Relaxed structures from a DFT study of InAs (F-43m) with O on 6.25% of the As sites (1.1×10²¹ cm⁻³); periodic array of neutral dopants, at the undoped r2SCAN+rVV10 lattice

They can include metastable forms, forms that only their symmetry keeps from distorting, and reference structures, such as a clean host or a free molecule. Many lattices were held, and may come from another functional.

A doped cell (In16As15O), relaxed in r2SCAN on the undoped crystal's lattice:
{"group": "I-43m", "cell": {"a": 12.165}, "sites": [["As", "6b", 0, 0, 0.5], ["As", "24g", 0.0002, 0.2452, 0.2452], ["In", "8c", 0.11, 0.11, 0.89], ["In", "24g", 0.1248, 0.3726, 0.6274], ["O", "2a", 0, 0, 0]]}
